Relaxed structures from a DFT study of Ta on B's site in BN (F-43m)

They can include metastable forms and reference structures, such as a clean host or a free molecule. Learned potentials proposed many of the starting structures, and made any amorphous part.

A periodic cell (B63N64Ta, charge +2), relaxed in r2SCAN:
128
Lattice="-7.2194 0 7.2194 0 7.2194 7.2194 -7.2194 7.2194 0" pbc="T T T"
B -1.874 1.872 0.001
B -3.61 3.609 0.005
B -5.347 5.345 0.001
Ta -7.22 7.218 0.03
B -3.621 1.812 1.813
B -5.407 3.598 1.813
B -1.814 3.619 1.814
B -3.599 5.405 1.813
N -2.709 2.707 2.706
N -4.511 4.51 2.706
N -6.319 6.318 2.706
N -8.12 8.119 2.706
B -3.612 0.003 3.611
B -5.407 1.812 3.598
B -1.815 1.813 3.619
B -7.215 3.607 3.611
B -3.61 3.609 3.61
B -0.005 3.611 3.611
B -9.029 5.409 3.628
B -5.406 5.404 3.619
B -1.814 5.405 3.598
B -7.22 7.218 3.625
B -3.608 7.214 3.611
B -5.411 9.028 3.628
N -4.511 2.708 4.508
N -6.315 4.512 4.51
N -2.709 4.509 4.508
N -8.122 6.316 4.511
N -4.514 6.313 4.51
N -9.926 8.123 4.51
N -6.317 8.121 4.511
N -8.125 9.925 4.51
B -5.349 0.004 5.345
B -0.005 5.348 5.344
B -1.872 7.214 5.345
B -3.599 1.813 5.405
B -9.027 3.624 5.412
B -5.406 3.619 5.406
B -1.814 3.598 5.405
B -10.814 5.412 5.412
B -7.217 5.417 5.417
B -3.621 5.404 5.405
B -9.022 7.221 5.417
B -5.418 7.216 5.417
B -7.223 9.02 5.417
B -3.626 9.026 5.412
B -5.413 10.813 5.412
N -6.316 2.711 6.314
N -8.122 4.513 6.315
N -4.513 4.512 6.311
N -9.925 6.316 6.315
N -6.317 6.316 6.315
N -2.713 6.314 6.313
N -11.727 8.123 6.314
N -8.122 8.121 6.315
N -4.514 8.121 6.315
N -9.926 9.925 6.311
N -6.318 9.924 6.314
N -8.123 11.726 6.314
B -5.342 1.876 7.217
B -7.218 3.625 7.218
B -3.61 3.609 7.215
B -1.878 5.341 7.216
B -9.021 5.417 7.222
B -5.418 5.416 7.216
B -10.813 7.22 7.218
B -7.22 7.218 7.219
B -3.627 7.216 7.218
B -9.022 9.021 7.216
B -5.418 9.02 7.221
B -7.222 10.812 7.218
N -8.121 2.71 8.119
N -9.927 4.511 8.121
N -6.317 4.513 8.12
N -11.728 6.317 8.119
N -8.122 6.316 8.119
N -4.514 6.315 8.12
N -9.925 8.121 8.12
N -6.318 8.121 8.119
N -2.712 8.12 8.12
N -8.123 9.924 8.12
N -4.513 9.925 8.121
N -11.702 9.955 8.122
N -9.956 11.701 8.122
N -6.319 11.727 8.119
N -13.358 8.297 8.286
N -8.301 13.358 8.286
B -5.41 3.627 9.028
B -7.222 5.417 9.021
B -3.628 5.409 9.028
B -9.022 7.216 9.021
B -5.418 7.221 9.021
B -10.812 9.028 9.028
B -7.218 9.02 9.021
B -9.029 10.81 9.028
B -7.218 1.88 9.096
B -12.558 7.22 9.096
B -1.881 7.217 9.096
B -7.221 12.558 9.096
N -8.125 4.511 9.923
N -9.927 6.313 9.923
N -6.317 6.316 9.922
N -8.123 8.121 9.922
N -4.513 8.123 9.923
N -9.926 9.925 9.926
N -6.315 9.925 9.923
N -11.733 11.731 9.926
N -11.702 8.123 9.954
N -13.535 9.955 9.954
N -8.124 11.702 9.954
N -9.956 13.533 9.954
B -5.412 5.411 10.814
B -7.22 7.218 10.812
B -9.027 9.026 10.814
B -10.829 10.828 10.83
N -8.124 6.314 11.721
N -9.951 8.122 11.705
N -6.316 8.123 11.722
N -11.732 9.926 11.731
N -8.123 9.95 11.705
N -13.536 11.707 11.706
N -9.927 11.73 11.732
N -11.708 13.535 11.705
B -7.216 9.089 12.564
N -8.275 8.271 13.37
N -13.385 13.385 13.37
N -9.951 9.949 13.534
N -11.708 11.707 13.534

A periodic cell (B63N64Ta, atomic moments summing to 1.6 μB), relaxed in r2SCAN:
128
Lattice="-7.2194 0 7.2194 0 7.2194 7.2194 -7.2194 7.2194 0" pbc="T T T"
B -1.807 3.61 1.807
B -3.609 5.413 1.806
N -2.707 2.705 2.705
N -4.513 4.511 2.705
N -6.319 6.321 2.706
N -8.116 8.118 2.707
B -3.61 3.609 3.61
B -5.415 5.414 3.612
B -1.807 5.412 3.609
B -7.219 7.218 3.612
B -9.024 9.023 3.613
B -5.408 9.03 3.624
N -4.513 2.706 4.511
N -6.316 4.512 4.51
N -2.708 4.511 4.511
N -8.123 6.315 4.512
N -4.513 6.314 4.511
N -9.926 8.122 4.511
N -6.316 8.121 4.513
N -8.123 9.925 4.511
B -9.032 3.623 5.409
B -5.414 3.611 5.414
B -7.219 5.414 5.415
B -3.612 5.414 5.414
B -9.024 7.219 5.416
B -5.415 7.217 5.415
B -10.827 9.024 5.415
B -7.221 9.023 5.415
B -3.625 9.03 5.408
B -9.024 10.826 5.415
B -5.408 10.814 5.408
N -6.323 2.708 6.32
N -8.124 4.513 6.314
N -4.513 4.512 6.313
N -9.926 6.315 6.315
N -6.318 6.316 6.316
N -2.709 6.321 6.316
N -11.731 8.115 6.321
N -8.122 8.12 6.316
N -4.515 8.122 6.314
N -9.926 9.925 6.313
N -6.316 9.923 6.314
N -8.117 11.728 6.317
Ta -7.207 0.018 7.206
B -7.22 3.61 7.221
B -9.025 5.413 7.221
B -5.415 5.413 7.218
B -10.829 7.217 7.221
B -7.22 7.218 7.22
B -3.612 7.218 7.219
B -9.025 9.022 7.219
B -5.415 9.023 7.221
B -10.828 10.83 7.223
B -7.22 10.825 7.22
B -12.579 9.077 7.26
B -9.072 12.583 7.251
N -8.119 2.706 8.116
N -9.928 4.511 8.122
N -6.316 4.513 8.122
N -11.733 6.318 8.118
N -8.123 6.316 8.12
N -4.514 6.315 8.121
N -9.926 8.121 8.122
N -6.318 8.12 8.119
N -2.71 8.119 8.114
N -8.124 9.923 8.121
N -4.513 9.926 8.121
N -11.694 9.963 8.124
N -9.961 11.696 8.125
N -6.319 11.729 8.115
N -13.336 8.32 8.327
N -8.315 13.341 8.313
B -5.409 3.622 9.032
B -7.222 5.413 9.024
B -9.025 7.216 9.025
B -5.416 7.219 9.024
B -10.816 9.029 9.032
B -7.219 9.022 9.024
B -3.612 9.024 9.024
B -9.031 10.816 9.031
B -5.416 10.826 9.024
B -10.841 12.626 9.031
B -12.583 7.254 9.081
B -14.402 9.074 9.083
B -7.254 12.583 9.073
B -9.074 14.404 9.075
N -8.124 4.511 9.925
N -9.928 6.314 9.925
N -6.317 6.314 9.923
N -8.124 8.121 9.923
N -4.513 8.123 9.923
N -9.928 9.925 9.926
N -6.316 9.926 9.923
N -11.732 11.729 9.926
N -11.695 8.123 9.963
N -13.535 9.962 9.963
N -8.127 11.697 9.958
N -9.961 13.53 9.959
B -10.83 7.224 10.83
B -7.221 7.217 10.828
B -9.032 9.03 10.815
B -5.415 9.024 10.827
B -14.434 10.828 10.83
B -10.83 10.828 10.83
B -7.224 10.83 10.828
B -12.628 12.625 10.817
B -9.031 12.626 10.841
B -10.828 14.435 10.828
N -8.12 6.319 11.73
N -9.965 8.123 11.693
N -6.323 8.116 11.727
N -11.732 9.925 11.73
N -8.126 9.963 11.692
N -13.534 11.693 11.694
N -9.928 11.729 11.73
N -11.695 13.531 11.693
B -9.082 7.255 12.582
B -7.263 9.079 12.578
B -14.402 12.576 12.585
B -10.816 12.625 12.628
B -12.579 14.396 12.58
N -8.329 8.32 13.333
N -13.339 13.331 13.337
N -9.965 9.962 13.533
N -11.696 11.694 13.533
B -9.084 9.076 14.399
B -10.83 10.828 14.434
B -12.584 12.575 14.401

A periodic cell (B63N64Ta, charge -2), relaxed in r2SCAN:
128
Lattice="-7.2194 0 7.2194 0 7.2194 7.2194 -7.2194 7.2194 0" pbc="T T T"
B -1.805 3.602 1.797
B -3.616 5.412 1.799
N -2.71 2.698 2.695
N -4.522 4.508 2.695
N -6.322 6.327 2.707
N -8.113 8.117 2.709
B -3.618 3.601 3.6
B -5.43 5.407 3.607
B -1.807 5.412 3.606
B -7.224 7.215 3.613
B -9.031 9.011 3.607
N -4.519 2.7 4.497
N -6.324 4.509 4.503
N -2.716 4.503 4.499
N -8.125 6.315 4.509
N -4.519 6.309 4.505
N -9.928 8.117 4.505
N -6.317 8.123 4.513
N -8.13 9.92 4.506
B -3.608 1.797 5.403
B -5.423 3.611 5.402
B -1.816 3.596 5.41
B -7.223 5.404 5.407
B -3.624 5.405 5.409
B -9.033 7.215 5.408
B -5.417 7.214 5.411
B -1.873 7.23 5.38
B -7.224 9.023 5.411
B -7.208 12.561 5.379
B -5.623 0.109 5.559
B -7.055 1.542 5.614
N -6.278 2.73 6.339
N -8.12 4.509 6.309
N -4.516 4.51 6.306
N -9.929 6.318 6.311
N -6.321 6.314 6.312
N -2.74 6.298 6.301
N -8.125 8.12 6.312
N -4.521 8.118 6.308
N -11.707 8.153 6.339
N -9.931 9.924 6.307
N -6.321 9.921 6.308
N -8.142 11.7 6.302
B -7.211 3.607 7.207
B -3.597 3.624 7.222
B -9.028 5.409 7.209
B -5.415 5.41 7.216
B -10.829 7.225 7.21
B -7.223 7.216 7.216
B -3.623 7.208 7.212
B -9.03 9.025 7.218
B -5.42 9.02 7.215
B -1.875 9.023 7.18
B -7.232 10.818 7.212
B -9.065 12.596 7.227
B -5.416 12.557 7.181
Ta -14.218 7.422 7.273
B -12.522 9.137 7.26
N -8.106 2.694 8.112
N -9.929 4.508 8.116
N -6.315 4.514 8.122
N -11.742 6.329 8.114
N -8.125 6.314 8.115
N -4.52 6.309 8.116
N -9.926 8.124 8.123
N -6.324 8.117 8.113
N -2.736 8.111 8.11
N -8.131 9.921 8.117
N -4.519 9.92 8.114
N -11.666 9.993 8.145
N -9.953 11.709 8.111
N -6.329 11.701 8.111
N -8.292 13.373 8.192
N -13.24 8.414 8.433
B -7.218 5.412 9.023
B -9.027 7.222 9.025
B -5.418 7.215 9.023
B -1.827 7.181 8.995
B -10.798 9.046 9.045
B -7.226 9.023 9.025
B -3.621 9.006 9.015
B -9.03 10.834 9.027
B -5.435 10.816 9.017
B -12.615 10.861 9.044
B -10.828 12.632 9.027
B -7.262 12.612 8.993
B -12.556 7.25 9.12
B -14.409 9.096 9.117
N -8.127 4.508 9.92
N -9.93 6.311 9.92
N -6.32 6.31 9.915
N -8.13 8.121 9.915
N -4.514 8.115 9.912
N -9.925 9.935 9.921
N -6.326 9.925 9.914
N -11.728 11.739 9.924
N -8.12 11.727 9.928
N -9.939 13.54 9.932
N -11.671 8.127 9.989
N -13.532 9.984 9.987
B -10.815 7.224 10.843
B -7.222 7.22 10.813
B -5.429 9.012 10.805
B -9.01 9.056 10.841
B -14.434 10.84 10.839
B -10.819 10.842 10.829
B -7.258 10.814 10.837
B -12.611 12.649 10.84
B -9.032 12.629 10.822
B -10.843 14.41 10.836
B -12.618 9.04 10.86
N -6.317 8.115 11.641
N -8.129 6.308 11.723
N -9.957 8.122 11.7
N -11.726 9.932 11.735
N -8.174 9.991 11.666
N -13.538 11.699 11.696
N -9.929 11.739 11.726
N -11.683 13.507 11.683
B -10.831 9.028 12.629
B -12.629 10.827 12.629
B -9.015 10.819 12.595
B -10.838 12.644 12.602
N -8.379 8.235 13.381
N -13.414 13.264 13.375
N -9.958 9.954 13.531
N -11.699 11.696 13.533
B -10.828 10.824 14.421

A periodic cell (B63N64Ta, charge -2, atomic moments summing to 1.3 μB), relaxed in r2SCAN:
128
Lattice="-7.2194 0 7.2194 0 7.2194 7.2194 -7.2194 7.2194 0" pbc="T T T"
B -1.808 3.6 1.802
B -3.611 5.411 1.8
B -7.205 9.089 1.901
N -2.712 2.695 2.702
N -4.518 4.505 2.701
N -6.317 6.32 2.714
N -8.117 8.121 2.729
B -3.615 3.599 3.605
B -5.42 5.413 3.61
B -1.807 5.41 3.606
B -7.223 7.214 3.616
B -3.605 7.218 3.618
B -9.025 9.013 3.618
B -7.218 10.837 3.625
N -4.517 2.696 4.506
N -6.318 4.505 4.509
N -2.714 4.502 4.505
N -8.124 6.31 4.513
N -4.516 6.308 4.51
N -9.929 8.116 4.51
N -6.314 8.12 4.515
N -8.127 9.921 4.512
B -5.417 3.599 5.412
B -7.222 5.406 5.412
B -3.616 5.41 5.414
B -9.029 7.214 5.412
B -5.415 7.214 5.412
B -10.827 9.013 5.412
B -7.222 9.021 5.412
B -3.619 9.028 5.408
B -9.026 10.818 5.415
B -7.205 12.594 5.391
N -6.319 2.701 6.319
N -8.124 4.506 6.314
N -4.515 4.506 6.309
N -9.926 6.311 6.314
N -6.319 6.31 6.314
N -2.722 6.31 6.308
N -11.716 8.118 6.319
N -8.123 8.117 6.315
N -4.519 8.118 6.309
N -9.927 9.922 6.311
N -6.318 9.92 6.311
N -8.128 11.708 6.308
B -7.224 3.599 7.221
B -9.028 5.406 7.218
B -5.412 5.407 7.218
B -10.827 7.213 7.22
B -7.223 7.213 7.218
B -3.62 7.21 7.215
B -9.027 9.024 7.219
B -5.416 9.021 7.216
B -1.851 9.018 7.185
B -12.532 9.101 7.242
B -10.815 10.84 7.222
B -7.224 10.821 7.215
B -3.618 10.829 7.21
B -9.044 12.599 7.235
B -5.426 12.605 7.192
Ta -7.108 0.233 7.321
N -8.117 2.703 8.121
N -9.932 4.503 8.119
N -6.316 4.506 8.121
N -11.724 6.319 8.121
N -8.125 6.31 8.117
N -4.52 6.308 8.117
N -9.925 8.121 8.123
N -6.322 8.115 8.116
N -2.739 8.111 8.108
N -8.127 9.919 8.119
N -4.519 9.92 8.117
N -11.668 9.985 8.126
N -9.952 11.708 8.117
N -6.323 11.707 8.114
N -8.278 13.341 8.235
N -13.233 8.424 8.419
B -7.223 5.405 9.024
B -9.03 7.213 9.024
B -5.415 7.212 9.024
B -10.811 9.037 9.041
B -7.224 9.021 9.023
B -3.622 9.009 9.017
B -12.617 10.845 9.042
B -9.026 10.828 9.026
B -5.425 10.819 9.017
B -10.83 12.634 9.028
B -7.248 12.606 9.016
B -9.017 14.411 8.995
B -12.572 7.235 9.089
N -8.128 4.507 9.922
N -9.928 6.308 9.922
N -6.32 6.308 9.918
N -8.129 8.118 9.918
N -4.518 8.115 9.921
N -9.921 9.932 9.927
N -6.321 9.92 9.92
N -11.726 11.739 9.93
N -8.121 11.708 9.947
N -9.947 13.539 9.944
N -11.677 8.121 9.981
N -13.534 9.983 9.987
B -7.227 7.208 10.822
B -12.619 9.036 10.849
B -9.032 9.029 10.821
B -5.422 9.011 10.821
B -10.828 10.833 10.833
B -7.23 10.832 10.822
B -12.631 12.63 10.828
B -9.028 12.632 10.827
B -10.83 14.425 10.827
N -8.13 6.308 11.715
N -9.963 8.117 11.693
N -6.33 8.111 11.705
N -11.73 9.93 11.735
N -8.125 9.96 11.691
N -13.54 11.705 11.702
N -9.928 11.733 11.728
N -11.711 13.536 11.707
B -9.066 7.233 12.592
B -7.267 9.031 12.577
B -12.632 10.827 12.631
B -9.033 10.832 12.626
B -10.832 12.629 12.629
B -12.651 14.397 12.624
N -8.342 8.289 13.309
N -13.419 13.337 13.371
N -9.964 9.958 13.533
N -11.709 11.707 13.535

A periodic cell (B63N64Ta, charge -1, atomic moments summing to 0.9 μB), relaxed in r2SCAN:
128
Lattice="-7.2194 0 7.2194 0 7.2194 7.2194 -7.2194 7.2194 0" pbc="T T T"
B -1.807 3.597 1.807
B -3.612 5.409 1.806
B -7.189 9.056 1.891
N -2.709 2.695 2.705
N -4.514 4.504 2.706
N -6.316 6.319 2.709
N -8.113 8.115 2.728
B -3.61 3.599 3.609
B -5.417 5.41 3.611
B -1.807 5.409 3.611
B -7.22 7.215 3.617
B -3.61 7.222 3.611
B -9.023 9.01 3.619
B -5.405 9.035 3.63
B -7.214 10.834 3.62
N -4.514 2.695 4.51
N -6.315 4.505 4.511
N -2.711 4.503 4.51
N -8.121 6.31 4.515
N -4.514 6.309 4.511
N -9.926 8.116 4.512
N -6.313 8.12 4.516
N -8.124 9.921 4.513
B -5.412 3.596 5.412
B -7.22 5.407 5.415
B -3.613 5.409 5.415
B -9.025 7.215 5.415
B -5.415 7.215 5.415
B -10.821 9.012 5.415
B -7.22 9.021 5.415
B -3.628 9.034 5.406
B -9.025 10.818 5.417
B -7.196 12.575 5.399
N -6.327 2.684 6.326
N -8.124 4.505 6.315
N -4.515 4.505 6.312
N -9.924 6.31 6.317
N -6.319 6.311 6.316
N -2.714 6.316 6.312
N -11.711 8.114 6.328
N -8.121 8.117 6.317
N -4.517 8.12 6.311
N -9.925 9.921 6.314
N -6.315 9.921 6.313
N -8.124 11.707 6.312
Ta -7.164 0.239 7.183
B -7.224 3.596 7.225
B -9.026 5.407 7.222
B -5.415 5.407 7.22
B -10.825 7.214 7.222
B -7.221 7.214 7.22
B -3.618 7.212 7.219
B -9.024 9.021 7.221
B -5.415 9.021 7.22
B -1.887 9.05 7.185
B -10.816 10.839 7.226
B -7.221 10.821 7.219
B -9.034 12.594 7.241
B -5.402 12.576 7.194
B -12.539 9.072 7.271
N -8.117 2.688 8.116
N -9.928 4.506 8.124
N -6.317 4.505 8.122
N -11.735 6.317 8.122
N -8.123 6.31 8.12
N -4.518 6.309 8.119
N -9.923 8.119 8.126
N -6.32 8.116 8.119
N -2.731 8.114 8.11
N -8.124 9.92 8.121
N -4.516 9.921 8.12
N -11.676 9.977 8.129
N -9.949 11.712 8.119
N -6.316 11.708 8.12
N -8.24 13.351 8.232
N -13.281 8.36 8.387
B -7.222 5.406 9.025
B -9.027 7.214 9.025
B -5.415 7.213 9.024
B -10.809 9.034 9.037
B -7.222 9.02 9.024
B -3.619 9.009 9.021
B -12.622 10.846 9.041
B -9.025 10.831 9.025
B -5.419 10.818 9.023
B -10.829 12.634 9.029
B -7.244 12.595 9.031
B -9.004 14.411 9.001
B -12.576 7.248 9.096
N -8.127 4.506 9.925
N -9.928 6.309 9.925
N -6.32 6.309 9.921
N -8.129 8.118 9.92
N -4.515 8.116 9.923
N -9.925 9.934 9.924
N -6.318 9.921 9.922
N -11.728 11.739 9.929
N -8.122 11.712 9.945
N -9.942 13.54 9.94
N -11.685 8.124 9.973
N -13.534 9.974 9.977
B -7.224 7.211 10.824
B -9.036 9.033 10.811
B -5.417 9.011 10.822
B -10.83 10.836 10.831
B -7.226 10.838 10.816
B -12.63 12.632 10.828
B -9.028 12.635 10.827
B -10.826 14.428 10.826
N -8.127 6.314 11.73
N -9.971 8.124 11.685
N -6.332 8.112 11.709
N -11.733 9.933 11.733
N -8.13 9.974 11.678
N -13.539 11.705 11.702
N -9.93 11.738 11.727
N -11.71 13.539 11.708
B -7.275 9.064 12.545
B -9.093 7.245 12.579
B -12.632 10.827 12.632
B -9.039 10.845 12.624
B -10.829 12.632 12.63
B -12.644 14.393 12.641
N -8.384 8.346 13.289
N -13.404 13.317 13.398
N -9.976 9.973 13.532
N -11.705 11.705 13.537
B -10.839 10.834 14.432

A periodic cell (B63N64Ta, charge -1, atomic moments summing to 2 μB), relaxed in r2SCAN:
128
Lattice="-7.2194 0 7.2194 0 7.2194 7.2194 -7.2194 7.2194 0" pbc="T T T"
N -2.704 2.703 2.709
N -4.51 4.509 2.71
N -6.316 6.316 2.717
N -8.118 8.115 2.717
B -5.413 1.802 3.616
B -3.607 3.606 3.614
B -9.028 5.408 3.619
B -5.417 5.414 3.617
B -1.805 5.413 3.616
B -7.217 7.216 3.616
B -3.62 7.221 3.603
B -9.02 9.018 3.618
B -5.41 9.026 3.617
B -7.214 10.822 3.61
N -4.51 2.704 4.515
N -6.315 4.511 4.513
N -2.704 4.51 4.516
N -8.121 6.313 4.515
N -4.513 6.314 4.514
N -9.924 8.119 4.514
N -6.314 8.12 4.513
N -8.121 9.922 4.514
B -5.416 3.609 5.417
B -7.219 5.412 5.415
B -3.608 5.414 5.416
B -9.024 7.215 5.415
B -5.413 7.218 5.415
B -10.824 9.018 5.418
B -7.217 9.021 5.415
B -9.02 10.823 5.419
B -5.406 10.818 5.412
N -6.323 2.708 6.316
N -8.123 4.51 6.315
N -4.512 4.512 6.315
N -9.923 6.313 6.318
N -6.316 6.315 6.318
N -2.705 6.324 6.318
N -11.724 8.113 6.319
N -8.12 8.119 6.318
N -4.512 8.122 6.316
N -9.924 9.922 6.315
N -6.314 9.921 6.317
N -8.113 11.721 6.322
B -7.22 3.607 7.225
B -9.024 5.41 7.222
B -5.413 5.412 7.223
B -10.826 7.215 7.224
B -7.218 7.217 7.223
B -3.607 7.221 7.227
B -9.025 9.022 7.224
B -5.412 9.023 7.223
B -10.828 10.825 7.226
B -7.214 10.823 7.227
B -3.618 10.834 7.217
B -12.594 9.052 7.258
B -9.057 12.584 7.263
N -8.124 2.713 8.118
N -9.926 4.511 8.124
N -6.315 4.51 8.123
N -11.72 6.314 8.122
N -8.12 6.315 8.121
N -4.512 6.315 8.122
N -9.924 8.119 8.123
N -6.315 8.12 8.122
N -2.71 8.122 8.12
N -8.121 9.921 8.124
N -4.512 9.924 8.125
N -11.699 9.956 8.123
N -9.961 11.696 8.125
N -6.314 11.718 8.122
N -13.352 8.288 8.303
N -8.292 13.335 8.315
B -9.023 3.612 9.026
B -10.824 5.414 9.025
B -7.219 5.412 9.025
B -9.024 7.217 9.026
B -5.412 7.219 9.027
B -10.822 9.027 9.028
B -7.217 9.023 9.027
B -3.612 9.022 9.027
B -12.63 10.832 9.03
B -9.028 10.82 9.03
B -5.415 10.823 9.026
B -10.836 12.628 9.031
B -12.605 7.237 9.054
B -14.408 9.046 9.059
B -7.235 12.599 9.059
B -9.047 14.403 9.063
N -8.122 4.513 9.929
N -9.924 6.314 9.927
N -6.316 6.315 9.926
N -8.122 8.121 9.926
N -4.513 8.121 9.929
N -9.93 9.928 9.921
N -6.313 9.922 9.928
N -11.731 11.729 9.925
N -11.705 8.119 9.952
N -13.536 9.952 9.955
N -8.121 11.702 9.956
N -9.955 13.534 9.956
B -7.215 7.219 10.836
B -9.036 9.036 10.813
B -10.83 10.829 10.829
B -7.222 10.837 10.822
B -12.627 12.626 10.821
B -10.825 14.431 10.83
N -8.119 6.324 11.737
N -9.979 8.129 11.678
N -6.32 8.119 11.737
N -11.735 9.928 11.727
N -8.128 9.977 11.677
N -13.531 11.692 11.693
N -9.929 11.733 11.728
N -11.694 13.53 11.695
B -9.102 7.262 12.561
B -10.846 9.037 12.625
B -7.254 9.101 12.565
B -9.038 10.843 12.624
B -14.391 12.576 12.599
B -10.82 12.624 12.631
B -12.581 14.392 12.603
N -8.379 8.387 13.28
N -13.33 13.324 13.356
N -9.977 9.974 13.536
N -11.698 11.697 13.539
Ta -7.293 7.275 14.339
B -9.083 9.086 14.415
B -12.597 12.596 14.423

A periodic cell (B63N64Ta, charge +1, atomic moments summing to 0.8 μB), relaxed in r2SCAN:
128
Lattice="-7.2194 0 7.2194 0 7.2194 7.2194 -7.2194 7.2194 0" pbc="T T T"
Ta -7.219 7.221 0.025
B -1.807 3.611 1.806
B -3.6 5.405 1.807
N -2.705 2.703 2.702
N -4.511 4.508 2.702
N -6.318 6.318 2.702
N -8.119 8.115 2.702
B -1.808 1.807 3.614
B -3.608 3.605 3.606
B -9.031 5.407 3.624
B -5.411 5.406 3.612
B -1.807 5.405 3.6
B -7.22 7.216 3.615
B -3.608 7.214 3.609
B -5.407 9.025 3.624
N -4.511 2.704 4.506
N -6.315 4.507 4.508
N -2.707 4.507 4.507
N -8.121 6.313 4.509
N -4.514 6.309 4.508
N -9.924 8.121 4.508
N -6.316 8.118 4.508
N -8.121 9.924 4.508
B -3.6 1.808 5.407
B -9.028 3.618 5.409
B -5.411 3.608 5.408
B -1.807 3.602 5.409
B -10.812 5.407 5.407
B -7.217 5.411 5.413
B -3.618 5.404 5.407
B -9.021 7.218 5.414
B -5.417 7.213 5.413
B -7.22 9.02 5.414
B -3.627 9.025 5.407
B -5.409 10.815 5.409
N -6.318 2.699 6.317
N -8.12 4.508 6.313
N -4.514 4.506 6.309
N -9.923 6.313 6.312
N -6.317 6.312 6.313
N -2.715 6.313 6.312
N -11.724 8.118 6.312
N -8.12 8.119 6.313
N -4.515 8.117 6.312
N -9.924 9.925 6.311
N -6.317 9.925 6.311
N -8.119 11.733 6.316
B -7.218 3.61 7.216
B -9.02 5.412 7.218
B -5.416 5.41 7.215
B -10.816 7.217 7.217
B -7.218 7.216 7.216
B -3.621 7.215 7.216
B -9.021 9.021 7.215
B -5.418 9.02 7.217
B -12.568 9.079 7.235
B -10.828 10.826 7.218
B -7.22 10.822 7.216
B -3.608 10.824 7.217
B -9.087 12.572 7.234
N -8.118 2.7 8.113
N -9.924 4.507 8.117
N -6.316 4.507 8.117
N -11.724 6.314 8.116
N -8.12 6.313 8.117
N -4.516 6.313 8.118
N -9.922 8.12 8.118
N -6.317 8.119 8.116
N -2.715 8.118 8.117
N -8.122 9.925 8.118
N -4.515 9.925 8.117
N -11.697 9.954 8.121
N -9.96 11.698 8.121
N -6.321 11.733 8.113
N -13.329 8.285 8.301
N -8.326 13.365 8.3
B -5.408 3.62 9.026
B -7.22 5.412 9.019
B -3.629 5.406 9.029
B -9.021 7.213 9.02
B -5.417 7.218 9.02
B -10.811 9.026 9.029
B -7.218 9.02 9.02
B -3.619 9.028 9.026
B -9.03 10.813 9.027
B -5.412 10.822 9.025
B -12.556 7.233 9.092
B -14.416 9.075 9.075
B -7.241 12.576 9.076
B -9.099 14.418 9.091
N -8.121 4.507 9.921
N -9.924 6.31 9.922
N -6.316 6.313 9.92
N -8.122 8.119 9.921
N -4.514 8.122 9.921
N -9.924 9.924 9.924
N -6.317 9.925 9.921
N -11.733 11.727 9.924
N -11.691 8.121 9.961
N -13.533 9.95 9.95
N -8.124 11.701 9.952
N -9.965 13.529 9.959
B -5.408 5.408 10.814
B -7.219 7.216 10.817
B -3.61 7.218 10.826
B -9.03 9.024 10.813
B -5.412 9.027 10.819
B -14.436 10.826 10.827
B -10.828 10.826 10.827
B -7.221 10.825 10.828
N -8.12 6.314 11.723
N -9.962 8.12 11.695
N -6.317 8.117 11.723
N -11.732 9.926 11.728
N -8.124 9.947 11.701
N -13.533 11.703 11.7
N -9.925 11.726 11.729
N -11.695 13.531 11.693
B -9.091 7.23 12.563
B -7.239 9.07 12.578
B -14.417 12.582 12.579
B -12.566 14.42 12.563
N -8.308 8.271 13.352
N -13.351 13.382 13.355
N -9.957 9.949 13.53
N -11.698 11.7 13.53
B -9.084 9.077 14.414
B -12.573 12.573 14.413
